Relaxed structures from a DFT study of interstitial W in Y3Al5O12 (Ia-3d)

They can include metastable forms and reference structures, such as a clean host or a free molecule. Learned potentials proposed many of the starting structures, and made any amorphous part.

A periodic cell (Al20O48WY12, charge +2, net moment 2 μB), relaxed in HSE06:
81
Lattice="6.0052 6.0052 -6.0052 6.0052 6.0052 6.0052 6.0052 -6.0052 -6.0052" pbc="T T T"
O 11.705 0.566 -10.331
Al 10.892 -0.923 -9.783
O 13.152 2.36 -8.608
W 11.182 1.295 -8.418
O 9.195 1.313 -8.307
Al 12.134 3.251 -7.422
O 8.352 3.438 -7.203
O 7.791 -0.391 -6.585
O 6.644 -4.169 -6.407
O 11.438 1.905 -6.369
O 12.684 4.351 -6.277
Y 14.916 4.511 -6.058
Al 9.042 -1.491 -6.039
Y 8.965 1.515 -5.995
Al 9.047 4.523 -6.014
O 6.641 1.758 -5.693
O 10.274 -0.333 -5.478
O 5.398 4.244 -5.354
O 7.831 5.671 -5.438
O 13.807 6.449 -5.388
O 8.439 -2.619 -4.789
O 14.345 2.592 -4.824
O 9.636 3.383 -4.794
Y 6.046 -2.929 -4.548
Al 6.114 2.839 -4.481
Y 11.984 3.056 -4.462
O 6.339 -0.599 -4.208
O 12.368 0.61 -4.17
O 11.667 5.443 -4.21
O 15.243 4.708 -3.741
O 8.652 1.187 -3.622
O 9.408 7.235 -3.594
O 4.807 2.442 -3.377
O 7.301 3.531 -3.399
O 13.166 8.478 -3.37
Y 7.661 5.89 -3.087
Y 4.497 0.046 -3.01
Al 7.495 0.008 -3.014
Y 10.486 -0.002 -2.998
Al 9.057 2.974 -2.994
Al 14.937 2.965 -3.018
Al 10.565 6.034 -2.99
Y 13.566 6.013 -2.995
O 4.808 -2.501 -2.569
O 10.805 2.371 -2.63
O 13.2 3.617 -2.643
O 8.579 -1.241 -2.4
O 2.634 1.214 -2.396
O 9.449 4.787 -2.399
O 5.65 5.213 -2.174
O 6.373 0.633 -1.802
O 11.68 6.643 -1.787
Y 6.053 2.979 -1.497
Al 11.999 3.03 -1.512
Y 12.012 9.005 -1.514
O 3.601 3.373 -1.253
O 8.444 2.643 -1.21
O 9.616 8.666 -1.216
O 4.258 -0.353 -0.62
O 10.238 0.334 -0.584
O 7.76 6.354 -0.63
O 11.382 4.231 -0.383
Al 12.09 0.097 -0.098
Al 6.019 0.094 0.045
Y 3.04 1.533 -0.014
Al 9.045 1.52 0.02
Y 9.033 4.508 -0.006
Al 12.009 5.989 -0.032
Al 8.99 7.502 -0.026
Al 6.064 6.03 0.124
O 6.589 4.25 0.333
O 5.384 1.838 0.365
O 10.219 6.393 0.587
O 9.608 2.672 1.237
Al 5.974 3.059 1.489
O 8.653 4.821 2.409
O 4.782 3.663 2.641
Al 3.042 3.008 2.98
Al 8.896 3.063 2.999
Al 7.505 6.006 3.029
O 6.358 5.383 4.233

A periodic cell (Al20O48WY12, charge +1, net moment 1 μB), relaxed in HSE06:
81
Lattice="6.0052 6.0052 -6.0052 6.0052 6.0052 6.0052 6.0052 -6.0052 -6.0052" pbc="T T T"
O 11.729 0.367 -10.217
Al 10.512 -0.035 -8.988
O 13.207 2.66 -8.725
O 9.392 1.206 -8.419
Al 11.984 3.047 -7.51
O 8.38 3.358 -7.215
O 7.806 -0.379 -6.603
O 11.412 1.8 -6.39
O 12.642 4.213 -6.359
O 6.427 -4.205 -6.27
Al 9.033 -1.514 -6.018
Al 11.966 0 -5.956
Y 9.005 1.501 -6.004
Al 9.038 4.507 -6.048
Y 14.996 4.512 -5.995
Al 12.043 5.98 -6.001
O 6.627 1.791 -5.658
O 7.816 5.722 -5.654
O 10.202 -0.364 -5.361
O 13.794 6.375 -5.392
O 8.588 -2.736 -4.803
O 14.394 2.655 -4.794
O 9.61 3.387 -4.803
Y 5.753 -2.663 -4.509
Al 6.005 2.982 -4.523
Y 12.016 3.001 -4.503
W 7.506 7.427 -4.42
O 6.389 -0.517 -4.231
O 12.362 0.619 -4.226
O 11.629 5.417 -4.208
O 8.661 1.223 -3.622
O 15.37 4.809 -3.649
O 4.795 2.401 -3.382
O 7.234 3.527 -3.377
O 9.289 7.213 -3.373
O 13.232 8.395 -3.371
Al 15.009 3.045 -3.055
Y 4.505 0.04 -3.041
Al 7.524 0.035 -2.998
Y 10.511 0.017 -3.019
Al 9.056 2.951 -3.003
Al 10.508 5.985 -2.968
Y 13.513 6.014 -3.012
Al 14.983 9.005 -2.977
Al 9.082 -2.906 -2.923
O 4.715 -2.352 -2.574
O 10.82 2.357 -2.638
O 13.215 3.6 -2.623
Y 7.508 5.622 -2.625
O 2.622 1.228 -2.483
O 8.676 -1.158 -2.4
O 9.473 4.697 -2.357
O 6.381 0.615 -1.793
O 11.655 6.652 -1.807
O 5.544 5.36 -1.696
Y 6.032 2.949 -1.495
Al 11.989 3.015 -1.489
Y 12.03 8.998 -1.509
O 3.632 3.449 -1.302
O 8.408 2.63 -1.204
O 9.603 8.679 -1.175
O 4.296 -0.428 -0.649
O 10.19 0.341 -0.6
O 7.782 6.379 -0.529
O 11.383 4.306 -0.447
Y 3.255 1.507 -0.334
Al 9.001 1.494 0.004
Al 12.017 6.059 -0.043
Al 9.01 7.525 0.018
Y 8.983 4.498 0.053
O 11.418 10.181 0.329
O 5.428 1.778 0.374
O 6.609 4.207 0.373
O 10.22 6.385 0.601
O 9.588 2.63 1.225
Al 6.016 2.999 1.509
O 8.636 4.796 2.387
O 4.827 3.603 2.662
Al 7.492 6.001 2.969
O 6.341 5.404 4.163
Al 5.934 5.925 5.91

A periodic cell (Al20O48WY12), relaxed in HSE06:
81
Lattice="6.0052 6.0052 -6.0052 6.0052 6.0052 6.0052 6.0052 -6.0052 -6.0052" pbc="T T T"
O 11.734 0.335 -10.212
Al 10.521 -0.042 -8.992
O 13.215 2.668 -8.73
O 9.393 1.199 -8.417
Al 11.995 3.047 -7.517
O 8.366 3.356 -7.209
O 7.811 -0.383 -6.597
O 11.421 1.805 -6.389
O 12.656 4.207 -6.358
O 6.342 -4.204 -6.282
Al 9.052 -1.512 -6.022
Al 11.979 0.004 -5.963
Y 9.009 1.502 -6.006
Al 9.026 4.515 -6.049
Y 15 4.506 -5.992
Al 12.056 5.974 -6.002
O 6.631 1.785 -5.653
O 7.806 5.729 -5.669
O 10.212 -0.352 -5.363
O 13.796 6.361 -5.382
O 8.67 -2.726 -4.803
O 14.39 2.651 -4.788
O 9.6 3.387 -4.808
Y 5.693 -2.682 -4.504
Al 6.007 2.983 -4.524
Y 12.011 3.003 -4.505
W 7.508 7.504 -4.502
O 6.393 -0.523 -4.233
O 12.364 0.624 -4.223
O 11.628 5.415 -4.201
O 8.656 1.22 -3.627
O 15.367 4.803 -3.648
O 4.795 2.402 -3.393
O 7.236 3.53 -3.389
O 13.231 8.385 -3.357
O 9.286 7.209 -3.334
Y 4.505 0.031 -3.032
Al 7.527 0.022 -3.003
Y 10.51 0.015 -3.018
Al 9.042 2.96 -3.006
Al 15.011 3.036 -3.049
Al 10.5 5.99 -2.96
Y 13.514 6.006 -3.003
Al 14.972 9.005 -2.972
O 10.809 2.36 -2.651
Y 7.508 5.69 -2.688
O 13.21 3.595 -2.62
O 4.693 -2.366 -2.542
O 2.616 1.23 -2.481
O 8.682 -1.166 -2.403
O 9.47 4.691 -2.367
O 6.397 0.603 -1.791
O 11.659 6.65 -1.8
O 5.546 5.371 -1.69
Y 6.036 2.97 -1.502
Al 11.969 3.02 -1.491
Y 12.026 8.995 -1.502
O 3.639 3.467 -1.317
O 8.407 2.616 -1.211
O 9.61 8.682 -1.167
O 4.319 -0.462 -0.637
O 10.176 0.329 -0.601
O 11.376 4.319 -0.462
O 7.78 6.392 -0.527
Y 3.326 1.502 -0.328
Al 8.989 1.484 0.001
Y 8.98 4.505 0.032
Al 12.015 6.051 -0.033
Al 9.008 7.527 0.02
O 11.412 10.175 0.327
O 5.48 1.774 0.386
O 6.609 4.214 0.386
O 10.221 6.396 0.601
O 9.538 2.618 1.229
Al 6.027 3.003 1.519
O 8.619 4.794 2.399
O 4.839 3.603 2.673
Al 7.487 6.006 2.98
Al 3.08 3.08 3.08
O 6.334 5.406 4.169
Al 5.929 5.929 5.928

A periodic cell (Al20O48WY12, charge +2), relaxed in HSE06:
81
Lattice="6.0052 6.0052 -6.0052 6.0052 6.0052 6.0052 6.0052 -6.0052 -6.0052" pbc="T T T"
O 11.76 0.554 -10.285
Al 10.897 -0.925 -9.699
O 13.196 2.388 -8.636
W 11.12 1.38 -8.521
O 9.162 1.346 -8.285
Al 12.163 3.268 -7.483
O 8.326 3.45 -7.192
O 7.777 -0.4 -6.593
O 11.521 1.818 -6.527
O 6.646 -4.169 -6.402
O 12.677 4.326 -6.279
Al 9.043 -1.49 -6.052
Y 8.918 1.504 -5.983
Al 9.048 4.521 -6.004
Y 14.931 4.511 -6.04
O 6.628 1.765 -5.693
O 10.26 -0.319 -5.491
O 7.839 5.668 -5.429
O 13.804 6.434 -5.386
O 5.397 4.269 -5.328
O 8.458 -2.608 -4.792
O 14.351 2.586 -4.823
O 9.668 3.346 -4.823
Y 6.098 -2.888 -4.554
Al 6.114 2.857 -4.479
Y 12.005 3.017 -4.484
O 6.35 -0.579 -4.213
O 12.355 0.61 -4.212
O 11.666 5.426 -4.211
O 15.244 4.705 -3.724
O 8.644 1.198 -3.621
O 9.423 7.242 -3.592
O 4.81 2.464 -3.371
O 7.298 3.541 -3.39
O 13.149 8.476 -3.367
Y 4.492 0.026 -3.002
Al 7.496 0.016 -3.007
Y 10.483 0.003 -3.003
Al 9.061 2.987 -2.993
Al 14.938 2.957 -3.013
Y 7.63 5.957 -3.013
Al 10.558 6.021 -2.997
Y 13.556 6.001 -2.997
O 13.19 3.602 -2.658
O 4.785 -2.436 -2.578
O 10.807 2.362 -2.642
O 8.585 -1.227 -2.39
O 2.633 1.205 -2.409
O 9.444 4.778 -2.403
O 5.631 5.241 -2.075
O 6.368 0.626 -1.796
O 11.672 6.638 -1.79
Y 6.061 2.967 -1.492
Al 11.993 3.022 -1.516
Y 11.997 9.013 -1.516
O 3.591 3.362 -1.254
O 8.456 2.634 -1.196
O 9.627 8.67 -1.206
O 4.257 -0.356 -0.615
O 10.252 0.335 -0.556
O 7.79 6.334 -0.628
O 11.37 4.23 -0.394
Al 0.095 0.087 -0.082
Al 6.014 0.079 0.049
Y 3.038 1.524 -0.004
Al 9.05 1.509 0.036
Y 9.043 4.492 0.002
Al 11.997 5.99 -0.038
Al 9.001 7.497 -0.023
Al 6.055 5.989 0.058
O 6.59 4.232 0.336
O 5.382 1.828 0.367
O 10.223 6.386 0.598
O 9.625 2.626 1.284
Al 5.961 3.051 1.491
O 8.628 4.819 2.39
O 4.779 3.675 2.641
Al 3.047 3.012 2.981
Al 8.859 3.087 3.016
Al 7.489 6.016 3.005
O 6.353 5.397 4.225

A periodic cell (Al20O48WY12, charge +3, net moment 1 μB), relaxed in HSE06:
81
Lattice="6.0052 6.0052 -6.0052 6.0052 6.0052 6.0052 6.0052 -6.0052 -6.0052" pbc="T T T"
O 11.746 0.811 -10.204
O 13.211 2.387 -8.644
W 11.242 1.541 -8.403
Al 10.065 -0.911 -8.26
O 9.387 0.73 -8.117
Al 12.674 3.862 -7.871
O 9.62 -2.354 -7.276
O 8.491 3.336 -7.286
O 6.637 -4.191 -6.465
O 7.712 -0.408 -6.516
O 11.425 1.709 -6.478
O 12.707 4.325 -6.244
Al 9.061 4.496 -6.059
Al 6.025 -5.966 -6.023
Al 8.94 -1.463 -5.867
Y 8.904 1.493 -5.945
Y 15.08 4.532 -5.9
Al 11.997 6.056 -5.946
O 6.595 1.835 -5.64
O 7.82 5.631 -5.459
O 10.211 -0.359 -5.372
O 13.808 6.443 -5.348
O 14.356 2.549 -4.862
O 8.422 -2.701 -4.781
O 9.621 3.359 -4.833
Y 6.081 -2.917 -4.672
Y 11.97 2.99 -4.618
Al 5.991 3.036 -4.49
O 6.346 -0.544 -4.251
O 12.362 0.601 -4.211
O 11.607 5.424 -4.225
O 15.271 4.645 -3.691
O 8.675 1.218 -3.62
O 9.369 7.183 -3.621
O 7.248 3.576 -3.367
O 13.238 8.437 -3.361
O 4.786 2.44 -3.323
Y 4.497 0.095 -3.062
Al 7.471 0.122 -3.09
Al 14.874 2.897 -3.147
Y 7.538 5.899 -3.097
Y 13.442 6.022 -3.074
Y 10.525 0.023 -2.999
Al 9.061 3.009 -3.02
Al 10.504 5.996 -2.994
Al 9.067 8.911 -3.035
O 10.792 2.36 -2.7
O 13.176 3.592 -2.73
O 5.036 -2.312 -2.634
O 8.297 -1.303 -2.392
O 2.628 1.25 -2.378
O 9.399 4.763 -2.409
O 6.374 0.586 -1.798
O 5.678 5.424 -1.806
O 11.643 6.654 -1.816
Al 11.984 3.009 -1.591
Y 6.178 2.889 -1.475
Y 12.001 9.038 -1.485
O 8.45 2.619 -1.203
O 9.597 8.694 -1.238
O 4.238 -0.341 -0.642
O 10.227 0.372 -0.606
O 7.803 6.319 -0.642
O 11.364 4.222 -0.448
Y 9.044 4.524 -0.05
Al 8.987 7.494 -0.087
Y 2.994 1.477 -0.034
Al 11.97 6.041 -0.043
Al 9.049 1.519 0.052
Al 6.066 5.959 0.064
O 5.368 1.82 0.36
O 6.625 4.191 0.363
O 11.423 10.275 0.399
O 10.219 6.403 0.562
O 9.631 2.668 1.288
Al 5.985 3.018 1.512
O 8.665 4.877 2.392
O 4.763 3.637 2.643
Al 8.923 3.178 2.939
Al 7.495 6.044 3.016
O 6.372 5.397 4.204

A periodic cell (Al20O48WY12, charge +6), relaxed in DD-RSH-CAM:
81
Lattice="6.0052 6.0052 -6.0052 6.0052 6.0052 6.0052 6.0052 -6.0052 -6.0052" pbc="T T T"
O 11.663 0.536 -10.152
Al 9.04 -2.905 -8.966
Al 10.489 -0.062 -8.977
O 13.202 2.4 -8.576
O 9.34 1.143 -8.42
Al 11.938 3.001 -7.499
O 8.359 3.476 -7.444
O 7.775 -0.353 -6.663
O 11.359 1.762 -6.396
O 6.581 -4.304 -6.321
O 12.508 4.208 -6.306
Al 8.941 -1.469 -6.005
Al 6.066 -0.062 -6.015
Al 11.846 -0.061 -5.98
Y 8.98 1.493 -5.986
Y 14.988 4.48 -6.007
Al 17.788 6.036 -5.864
O 6.587 1.781 -5.659
O 7.992 5.55 -5.624
O 10.126 -0.358 -5.394
Al 9.639 4.824 -5.268
O 13.765 6.319 -5.344
O 8.377 -2.586 -4.761
O 9.601 3.231 -4.743
Y 6.03 -3.004 -4.489
Y 11.899 2.897 -4.481
Al 6.013 3.004 -4.499
O 11.136 5.392 -4.439
O 6.452 -0.627 -4.23
O 12.188 0.628 -4.225
O 8.654 1.161 -3.583
O 15.357 4.76 -3.628
O 9.269 7.218 -3.59
O 7.21 3.603 -3.366
O 13.218 8.36 -3.377
O 4.768 2.392 -3.34
Y 4.714 0.063 -3.14
Al 15.06 8.792 -3.135
Al 8.954 -2.963 -2.976
Al 7.561 -0.052 -2.991
Y 10.489 -0.013 -2.985
Al 8.949 2.9 -2.964
Y 13.515 5.985 -2.969
Al 10.409 6.056 -2.942
Y 7.423 6.059 -2.842
O 4.737 -2.446 -2.694
O 13.206 3.542 -2.692
O 10.759 2.386 -2.573
O 2.496 0.969 -2.375
O 9.29 4.824 -2.401
O 8.652 -1.242 -2.332
O 6.393 0.543 -1.798
O 11.619 6.556 -1.831
O 5.614 5.391 -1.742
W 2.159 -0.748 -1.591
Al 12.028 2.931 -1.488
Y 6.025 3.021 -1.49
Y 11.858 8.836 -1.509
O 8.354 2.585 -1.212
O 3.521 3.354 -1.195
O 9.593 8.618 -1.198
O 3.984 -0.433 -0.857
O 10.139 0.317 -0.56
O 11.457 4.176 -0.371
O 7.838 6.304 -0.192
Al 6.13 0.045 -0.058
Y 9.122 4.398 -0.133
Al 8.935 1.462 -0.002
Al 9.159 7.454 -0.047
Y 3.072 1.685 0.169
O 5.396 1.74 0.346
O 6.538 4.201 0.384
O 11.379 10.209 0.376
O 10.28 6.298 0.614
O 9.58 2.61 1.161
O 8.426 8.261 1.375
Al 5.996 2.986 1.509
Al 7.865 6.565 1.886
O 8.549 4.932 2.497
O 4.771 3.553 2.655
O 6.39 5.343 4.384

A periodic cell (Al20O48WY12, charge +5, net moment 1 μB), relaxed in DD-RSH-CAM:
81
Lattice="6.0052 6.0052 -6.0052 6.0052 6.0052 6.0052 6.0052 -6.0052 -6.0052" pbc="T T T"
O 11.634 0.568 -10.129
Al 9.104 -2.899 -9.093
Al 9.06 2.972 -8.968
Al 14.94 2.964 -8.95
Al 10.486 0 -8.906
O 13.184 2.374 -8.63
O 9.34 1.211 -8.341
Al 12.006 3.021 -7.498
O 8.346 3.36 -7.217
O 7.743 -0.687 -6.631
O 6.842 -3.834 -6.501
O 12.57 4.264 -6.397
O 11.396 1.852 -6.335
Al 11.978 0.126 -6.05
Y 8.958 1.54 -5.995
Al 8.905 4.525 -6.035
Y 14.933 4.485 -6.043
Al 9.146 -1.541 -5.935
Al 5.867 0.08 -5.841
Al 5.857 5.776 -5.708
O 6.623 1.728 -5.601
O 7.666 5.69 -5.495
O 13.799 6.402 -5.459
O 10.217 -0.293 -5.39
O 14.397 2.708 -4.795
O 9.513 3.383 -4.776
O 8.482 -2.614 -4.722
Y 11.855 3.213 -4.578
Al 5.988 2.93 -4.474
Y 5.906 -3.026 -4.418
O 12.476 0.62 -4.212
O 11.637 5.451 -4.234
O 6.283 -0.569 -4.144
O 8.577 1.221 -3.564
O 15.36 4.852 -3.581
O 9.369 7.18 -3.559
O 4.779 2.406 -3.335
O 7.136 3.628 -3.35
O 13.182 8.469 -3.342
Y 13.533 6.175 -3.193
Y 10.277 -0.15 -3.101
Y 4.406 -0.002 -2.961
Al 7.404 0.024 -2.95
Al 8.822 3.023 -3.03
Al 10.512 5.97 -2.976
Y 7.51 6.014 -2.904
O 11.056 2.054 -2.687
O 13.2 3.502 -2.692
O 4.779 -2.43 -2.602
O 8.536 -1.21 -2.361
O 2.543 1.339 -2.443
O 9.402 4.724 -2.426
W 12.728 1.408 -2.291
O 6.286 0.653 -1.77
O 11.684 6.548 -1.776
O 5.617 5.394 -1.702
Y 5.957 2.986 -1.491
Y 11.908 8.831 -1.458
O 8.439 2.63 -1.228
O 3.604 3.344 -1.19
O 9.538 8.609 -1.206
Al 12.782 3.896 -1.07
O 4.142 -0.357 -0.581
O 7.77 6.315 -0.57
O 10.325 0.316 -0.539
O 11.371 4.334 -0.234
Al 5.973 0.017 -0.054
Y 9.146 4.467 -0.071
Al 9.065 1.483 -0.031
Al 8.922 7.516 0.041
Y 3.078 1.497 0.165
O 5.371 1.788 0.362
O 11.382 10.09 0.361
O 10.157 6.443 0.644
O 6.572 4.293 0.73
O 9.646 2.569 1.215
Al 5.886 2.877 1.562
O 8.764 4.683 2.326
Al 7.135 5.076 2.268
O 4.758 3.581 2.7
O 6.406 5.495 3.928

A periodic cell (Al20O48WY12, charge +4, net moment 2 μB), relaxed in DD-RSH-CAM:
81
Lattice="6.0052 6.0052 -6.0052 6.0052 6.0052 6.0052 6.0052 -6.0052 -6.0052" pbc="T T T"
O 11.616 0.59 -10.15
Al 10.906 -1.049 -9.614
O 13.183 2.224 -8.662
O 9.314 1.383 -8.362
W 11.197 1.456 -8.346
Al 12.674 3.707 -7.827
O 8.378 3.423 -7.222
O 7.791 -0.348 -6.591
O 11.457 1.679 -6.478
O 6.577 -4.176 -6.403
O 12.665 4.31 -6.253
Al 9.021 -1.481 -6.03
Al 9.037 4.523 -6.018
Y 8.919 1.512 -5.934
Y 14.934 4.545 -5.933
Al 11.997 6.078 -5.925
O 6.62 1.817 -5.662
O 10.233 -0.35 -5.417
O 7.814 5.68 -5.42
O 13.79 6.463 -5.407
O 5.438 4.356 -5.328
O 8.43 -2.634 -4.791
O 14.389 2.614 -4.802
O 9.622 3.357 -4.817
Y 6.104 -2.847 -4.673
Y 12.003 3.019 -4.56
Al 6.167 2.956 -4.488
O 6.321 -0.546 -4.261
O 12.367 0.591 -4.178
O 11.687 5.444 -4.194
O 15.227 4.785 -3.689
O 8.656 1.179 -3.588
O 9.442 7.212 -3.594
O 7.317 3.597 -3.351
O 13.114 8.471 -3.35
O 4.85 2.835 -3.348
Al 7.435 0.085 -3.068
Y 7.696 5.913 -3.06
Al 9.077 8.93 -3.06
Y 4.461 -0.014 -3.007
Y 10.534 0.04 -3.014
Al 9.084 3.006 -2.981
Al 14.907 3.013 -2.996
Al 10.586 6.019 -2.984
Y 13.543 6.025 -2.992
O 10.803 2.369 -2.678
O 13.177 3.602 -2.681
O 5.066 -2.43 -2.606
O 8.168 -1.393 -2.384
O 2.679 1.23 -2.438
O 9.466 4.79 -2.407
O 5.601 5.41 -1.999
O 6.313 0.642 -1.844
O 11.668 6.669 -1.777
Al 11.982 3.019 -1.564
Y 11.978 9.034 -1.499
Y 6.094 2.949 -1.445
O 8.468 2.655 -1.199
O 3.55 3.384 -1.234
O 9.557 8.708 -1.214
O 4.242 -0.352 -0.604
O 10.213 0.335 -0.583
O 7.789 6.326 -0.599
O 11.404 4.247 -0.431
Al 12.059 0.081 -0.062
Al 11.987 6.037 -0.05
Y 3.041 1.522 -0.041
Al 9.042 1.533 0.036
Y 9.047 4.524 -0.016
Al 8.98 7.514 -0.015
Al 6.052 5.951 0.122
O 5.372 1.825 0.376
O 6.571 4.214 0.363
O 10.22 6.419 0.599
O 9.606 2.686 1.273
Al 5.922 3.045 1.507
O 8.639 4.816 2.44
O 4.732 3.679 2.665
Al 8.78 3.084 2.967
Al 7.508 6.033 3.035
O 6.361 5.415 4.237

A periodic cell (Al20O48WY12, charge +3, net moment 3 μB), relaxed in DD-RSH-CAM:
81
Lattice="6.0052 6.0052 -6.0052 6.0052 6.0052 6.0052 6.0052 -6.0052 -6.0052" pbc="T T T"
O 11.637 0.725 -10.267
Al 10.868 -0.777 -9.71
O 13.266 2.311 -8.638
O 9.281 1.362 -8.354
W 11.29 1.517 -8.29
Al 12.709 3.813 -7.87
O 8.385 3.442 -7.232
O 7.8 -0.356 -6.588
O 6.597 -4.167 -6.445
O 11.352 1.671 -6.281
O 12.686 4.305 -6.254
Al 9.019 -1.497 -6.032
Y 8.992 1.517 -5.992
Al 9.031 4.53 -6.02
Y 14.935 4.519 -5.931
Al 12.007 6.076 -5.925
O 6.6 1.836 -5.676
O 10.231 -0.409 -5.385
O 7.802 5.683 -5.427
O 13.807 6.447 -5.383
O 5.393 4.364 -5.236
O 8.426 -2.65 -4.803
O 14.387 2.591 -4.803
O 9.587 3.39 -4.8
Y 6.074 -2.876 -4.674
Y 11.978 3.022 -4.569
Al 6.084 2.914 -4.451
O 6.34 -0.525 -4.27
O 11.69 5.436 -4.196
O 12.368 0.554 -4.113
O 15.258 4.734 -3.681
O 8.674 1.199 -3.602
O 9.444 7.2 -3.598
O 13.118 8.484 -3.364
O 4.811 2.443 -3.348
O 7.269 3.559 -3.34
Al 7.45 0.12 -3.086
Y 7.673 5.909 -3.075
Al 9.075 8.92 -3.059
Y 10.509 0.023 -3
Y 4.472 0.065 -3.036
Al 9.059 3 -2.993
Al 14.929 2.963 -3.002
Al 10.584 6.007 -2.989
Y 13.573 6.018 -2.974
O 10.796 2.384 -2.676
O 13.2 3.602 -2.686
O 5.109 -2.369 -2.611
O 8.237 -1.33 -2.394
O 2.63 1.205 -2.388
O 9.44 4.795 -2.406
O 5.61 5.403 -2.11
O 6.347 0.589 -1.812
O 11.68 6.654 -1.791
Al 11.993 3.032 -1.58
Y 6.035 2.969 -1.473
Y 12.004 9.016 -1.506
O 8.45 2.647 -1.203
O 3.583 3.376 -1.244
O 9.584 8.71 -1.202
O 4.242 -0.342 -0.584
O 10.207 0.329 -0.58
O 7.755 6.343 -0.593
O 11.41 4.244 -0.435
Al 12.063 0.119 -0.071
Al 11.997 6.038 -0.054
Y 3.041 1.516 -0.042
Al 9.031 1.532 0.029
Y 9.021 4.52 -0.017
Al 8.975 7.507 -0.027
Al 6.036 5.991 0.193
O 6.558 4.231 0.347
O 5.387 1.828 0.368
O 10.207 6.391 0.555
O 9.597 2.696 1.249
Al 5.925 3.055 1.497
O 8.657 4.807 2.446
O 4.734 3.663 2.664
Al 8.812 3.048 2.968
Al 7.507 5.984 3.079
O 6.34 5.376 4.27

A periodic cell (Al20O48WY12, charge +2, net moment 2 μB), relaxed in DD-RSH-CAM:
81
Lattice="6.0052 6.0052 -6.0052 6.0052 6.0052 6.0052 6.0052 -6.0052 -6.0052" pbc="T T T"
O 11.706 0.569 -10.354
Al 10.886 -0.908 -9.814
O 13.149 2.36 -8.613
W 11.173 1.287 -8.429
O 9.175 1.331 -8.302
Al 12.126 3.222 -7.422
O 8.355 3.445 -7.195
O 7.794 -0.387 -6.568
O 6.634 -4.157 -6.409
O 11.454 1.891 -6.364
O 12.661 4.337 -6.288
Y 14.896 4.506 -6.067
Al 9.045 -1.487 -6.038
Y 8.958 1.516 -5.992
Al 9.048 4.528 -6.014
O 6.624 1.763 -5.691
O 10.276 -0.33 -5.49
O 7.839 5.678 -5.446
O 13.807 6.442 -5.404
O 5.404 4.239 -5.339
O 8.456 -2.619 -4.792
O 14.355 2.591 -4.827
O 9.631 3.381 -4.802
Y 6.055 -2.917 -4.546
Al 6.108 2.841 -4.476
Y 11.982 3.063 -4.461
O 6.339 -0.586 -4.203
O 11.672 5.457 -4.209
O 12.367 0.597 -4.149
O 15.246 4.704 -3.745
O 8.661 1.178 -3.603
O 9.409 7.232 -3.583
O 4.813 2.435 -3.37
O 7.311 3.501 -3.401
O 13.159 8.5 -3.369
Y 7.663 5.876 -3.107
Al 7.497 0.005 -3.012
Y 10.486 -0.003 -2.982
Y 4.497 0.054 -3.009
Al 9.059 2.97 -2.993
Al 14.938 2.965 -3.019
Al 10.566 6.035 -2.991
Y 13.573 6.012 -2.996
O 4.812 -2.514 -2.57
O 10.807 2.392 -2.631
O 13.199 3.609 -2.649
O 8.582 -1.242 -2.413
O 2.637 1.218 -2.406
O 9.446 4.793 -2.416
O 5.665 5.194 -2.232
O 6.374 0.62 -1.805
O 11.687 6.629 -1.792
Y 6.056 2.981 -1.502
Al 12.002 3.037 -1.514
Y 12.014 9.003 -1.514
O 3.585 3.375 -1.25
O 8.457 2.649 -1.206
O 9.597 8.662 -1.214
O 4.254 -0.346 -0.606
O 10.23 0.334 -0.574
O 7.758 6.346 -0.6
O 11.399 4.233 -0.382
Al 12.092 0.119 -0.099
Al 6.019 0.091 0.042
Y 3.048 1.539 -0.016
Al 9.04 1.522 0.022
Y 9.039 4.507 -0.004
Al 12.011 5.992 -0.034
Al 8.987 7.498 -0.023
Al 6.072 6.032 0.163
O 6.57 4.252 0.334
O 5.4 1.84 0.361
O 10.217 6.388 0.57
O 9.588 2.675 1.237
Al 5.97 3.059 1.488
O 8.655 4.825 2.433
O 4.784 3.65 2.646
Al 3.047 3.004 2.979
Al 8.886 3.067 3.006
Al 7.509 6.008 3.043
O 6.358 5.401 4.244
